Orthorhombic CsVO2F2 from first principles

The starting structure is that of RbPO2F2 (Pnma), with P replaced by V, and Rb replaced by Cs.

Method
VASP relaxed the atoms and the lattice in PBE+U, with PBE PAW potentials (O, F, V_pv, Cs_sv), a 520 eV cutoff, Gaussian smearing of 0.05 eV, U = 3.25 eV on V d and 3×3×3 k-points along the computed cell's own vectors. r2SCAN was run once at that geometry, with no U, from the same starting spins. The spins are collinear and spin–orbit coupling is left out, so no moment has an orbital part. An atom's moment is the part within a sphere round it, so the atoms' moments needn't add up to the cell's.

Computing times, on virtual CPUs of a shared Intel Xeon server
Method | k-points | Work | Runs | Total CPU time
PBE+U (VASP) | 3×3×3 | 1 cell of 24 atoms, relaxed | 4 | 3.1 h
r2SCAN (VASP) | 3×3×3 | 1 cell of 24 atoms, fixed geometry | 1 | 1.9 h
A total includes any relaxation, mostly from another method's geometry, and further runs for band edges, spin states, other properties or references, whose cells and meshes can differ.

The PBE+U formation energy is against the pure elements, each relaxed by the same method but with no U on V. It includes the fitted corrections of Wang et al. (2021) that the Materials Project uses: −0.687 eV for each O, −0.462 eV for each F and −1.700 eV for each V. In a test on known compounds, such values lay typically 0.05 eV per atom from measured enthalpies, and over 0.18 in one case of ten. It doesn't show whether the crystal is stable against other compounds.

Structure
The crystal is orthorhombic (Pnma). Its 24-atom cell in fractional coordinates:
a, b, c = 8.703, 7.156, 8.425 Å; α, β, γ = 90°, 90°, 90°
O 0.3859 0.9381 0.2768
O 0.1141 0.4381 0.7768
O 0.8859 0.5619 0.2232
O 0.8859 0.9381 0.2232
O 0.3859 0.5619 0.2768
O 0.6141 0.4381 0.7232
O 0.1141 0.0619 0.7768
O 0.6141 0.0619 0.7232
F 0.7096 0.75 0.4563
F 0.5469 0.75 0.0282
F 0.7904 0.25 0.9563
F 0.2904 0.25 0.5437
F 0.2096 0.75 0.0437
F 0.4531 0.25 0.9718
F 0.0469 0.75 0.4718
F 0.9531 0.25 0.5282
V 0.8836 0.75 0.3374
V 0.1164 0.25 0.6626
V 0.6164 0.25 0.8374
V 0.3836 0.75 0.1626
Cs 0.6273 0.25 0.3707
Cs 0.8727 0.75 0.8707
Cs 0.3727 0.75 0.6293
Cs 0.1273 0.25 0.1293

Spin moments in μB, in the same order of atoms:
PBE+U: 0.00 0.00 0.00 0.00 0.00 0.00 0.00 0.00 0.00 0.00 0.00 0.00 0.00 0.00 0.00 0.00 0.00 0.00 0.00 0.00 0.00 0.00 0.00 0.00
r2SCAN: 0.00 0.00 0.00 0.00 0.00 0.00 0.00 0.00 0.00 0.00 0.00 0.00 0.00 0.00 0.00 0.00 0.00 0.00 0.00 0.00 0.00 0.00 0.00 0.00

Results
Net spin moment of the 24-atom cell: PBE+U gives 0.00 μB, r2SCAN gives 0.01 μB
Formation energy: PBE+U gives −2.736 eV/atom
Volume: PBE+U gives 21.86 Å³ per atom

In PBE+U the state given has no atom with a moment of 0.1 μB or more, and a gap at the computed k-points. Its spins started with sizes of 3 μB on V. The crystal was first relaxed from a start with parallel spins, and two other patterns of signs were then tried at that geometry. Both ended with much the same moments as the first. An order that wasn't tried may lie lower. The relaxation kept the symmetry of the atoms and their starting spins. Any distortions of under 0.02 Å were then averaged out.